Relaxed structures: MoSiC2

The amount of Ta in MoSiC2 was varied, by putting it in place of one Mo atom in cells of 28 and 16 atoms. In each cell the atoms and the lattice relaxed.

Ta substituting for Mo in MoSiC2 (R3m), 14.3% Ta, relaxed in PBE (GPAW):
{"group": "R3", "cell": {"a": 8.283, "c": 16.716}, "sites": [["C", "3a", 0, 0, 0.4359], ["C", "3a", 0, 0, 0.9207], ["C", "9b", 0.0478, 0.8095, 0.1025], ["C", "9b", 0.0618, 0.8198, 0.5857], ["C", "9b", 0.1321, 0.4173, 0.9191], ["C", "9b", 0.143, 0.4294, 0.4356], ["Mo", "9b", 0.047, 0.8057, 0.9735], ["Mo", "9b", 0.1537, 0.4266, 0.3081], ["Si", "3a", 0, 0, 0.8026], ["Si", "9b", 0.0484, 0.8094, 0.4682], ["Si", "9b", 0.1427, 0.4284, 0.8017], ["Ta", "3a", 0, 0, 0.3077]]}

Ta substituting for Mo in MoSiC2 (R3m), 25% Ta, relaxed in PBE (GPAW):
{"group": "R3m", "cell": {"a": 6.276, "c": 16.749}, "sites": [["C", "3a", 0, 0, 0.008], ["C", "3a", 0, 0, 0.4887], ["C", "9b", 0.1667, 0.3334, 0.3406], ["C", "9b", 0.1738, 0.3476, 0.8246], ["Mo", "9b", 0.17, 0.3399, 0.2118], ["Si", "3a", 0, 0, 0.3727], ["Si", "9b", 0.0007, 0.5003, 0.3733], ["Ta", "3a", 0, 0, 0.88]]}
